Relaxed structures: HfWCo

Films of HfWCo with (110) faces were cut to different thicknesses. Each has the bulk's composition, and bare surfaces. Indices refer to the conventional cell of the ordered crystal (Fmmm). On the tetragonal axes of the simpler crystal in which Hf and W aren't told apart, (110) is of the type {112}. The in-plane lattice was held at the bulk's, and all atoms relaxed.

The (110) surface of HfWCo (Fmmm), 4.3 Å film, relaxed in PBEsol (Quantum ESPRESSO):
12
Lattice="8.6317 0 0 0 4.9155 0 0 0 16.4775" pbc="T T F"
Hf 2.695 3.78 7.008
Hf 5.936 3.78 7.008
W 0 2.571 7.11
Co 1.962 1.29 7.264
Co 6.67 1.29 7.264
W 4.316 1.337 8.172
W 0 4.811 8.306
Co 2.354 4.858 9.213
Co 6.278 4.858 9.213
W 4.316 3.577 9.367
Hf 1.62 2.368 9.47
Hf 7.011 2.368 9.47

The (110) surface of HfWCo (Fmmm), 6.4 Å film, relaxed in PBEsol (Quantum ESPRESSO):
18
Lattice="8.6317 0 0 0 4.9155 0 0 0 18.6033" pbc="T T F"
W 0 2.412 6.844
Hf 2.726 3.813 7.057
Hf 5.906 3.813 7.057
Co 2.174 1.327 7.157
Co 6.457 1.327 7.157
W 0 4.837 7.961
W 4.316 1.403 8.6
Co 2.329 0.002 9.302
Co 6.302 0.002 9.302
Hf 1.444 2.46 9.302
Hf 7.188 2.46 9.302
W 4.316 3.517 10.003
W 0 0.083 10.642
Co 2.174 3.593 11.446
Co 6.457 3.593 11.446
Hf 2.726 1.107 11.546
Hf 5.906 1.107 11.546
W 0 2.508 11.759

The (110) surface of HfWCo (Fmmm), 8.5 Å film, relaxed in PBEsol (Quantum ESPRESSO):
24
Lattice="8.6317 0 0 0 4.9155 0 0 0 20.729" pbc="T T F"
W 0 2.407 6.913
Hf 2.735 3.803 7.056
Hf 5.897 3.803 7.056
Co 2.152 1.3 7.179
Co 6.479 1.3 7.179
W 0 4.833 8.035
W 4.316 1.379 8.519
Hf 1.413 2.472 9.33
Hf 7.218 2.472 9.33
Co 2.229 4.907 9.268
Co 6.403 4.907 9.268
W 4.316 3.627 9.869
W 0 0.065 10.86
Hf 2.903 1.221 11.399
Hf 5.729 1.221 11.399
Co 2.087 3.701 11.461
Co 6.545 3.701 11.461
W 0 2.314 12.21
W 4.316 3.775 12.694
Co 2.163 2.393 13.55
Co 6.468 2.393 13.55
Hf 1.581 4.805 13.673
Hf 7.05 4.805 13.673
W 4.316 1.285 13.816
